Y2SnTe4 (P1)

Y2SnTe4 was modelled from Y2SnTe4 (C2/m) by rearranging the Y and Sn atoms into a pattern of space group P1.

We optimised the atoms and lattice with plane-wave HSE06 in VASP. For comparison we relaxed it with r2SCAN (VASP) and the machine-learned potential PET-OMAD-S.

Computing times, on virtual CPUs of a shared Intel Xeon server
Method | k-points | One run
HSE06 (VASP) | 2×2×2 | 11 min on 16 CPUs
r2SCAN (VASP) | 4×4×3 | 3.6 min on 12 CPUs
mTASK (VASP) | 4×4×3 | 41 min on 4 CPUs
PBE0 (VASP) | 2×2×2 | 6.4 min on 16 CPUs
PET-OMAD-S | n/a | under 1 s on 1 CPU
One run is the wall time to compute the 14-atom cell from scratch, at fixed geometry with those k-points, plus any analysis of its bands, orbitals and charges, which differs between methods. Semilocal runs correct the energies, forces and stresses of HSE06 (VASP) for a coarse k-mesh, and a single run's time leaves them out.

Spin-orbit coupling is left out of the properties listed below, though the crystal holds Te. The HSE06 k-mesh is coarse, which can put its gap about 0.05 eV off.

Property | HSE06 | r2SCAN | PET-OMAD-S
Band gap (eV) | 1.05 | 0.80 | n/a
Formation energy (eV/atom) | −1.248 | −1.252 | −1.057
Volume per atom (Å³) | 35.31 | 35.54 | 33.69
Bulk modulus (GPa) | n/a | n/a | 31
Harmonic-mean electron mass (m_e) | n/a | 0.646 | n/a

In HSE06 the gap is indirect. PBE0 typically makes a semiconductor's gap 0.5 eV too wide. The hybrid PBE0 in the program VASP disagrees on the band gap, giving 1.68 eV. PBEsol in the program VASP disagrees on the band gap, giving 0.43 eV.

At 0 K, PET-OMAD-S finds no imaginary vibration at the zone centre. In HSE06 another ordering, of space group P-1, lies 3 meV/atom lower.

The crystal is triclinic (P1). Its primitive cell in POSCAR format:
Y2SnTe4
1.0
8.0649 2.2193 -0.1527
4.7321 -2.2268 6.8332
3.3291 -4.4174 -6.9692
Y Sn Te
4 2 8
Direct
0.2544 0.2675 0.9931
0.7566 0.7797 0.494
0.2386 0.2318 0.5062
0.4992 0.5048 0.5002
0.7533 0.7114 0.0148
0.9975 0.9842 0.991
0.965 0.2801 0.8343
0.4573 0.7892 0.3447
0.5346 0.2237 0.6646
0.0512 0.7042 0.1654
0.524 0.2098 0.1867
0.0532 0.684 0.6574
0.9528 0.3201 0.3306
0.4621 0.8095 0.817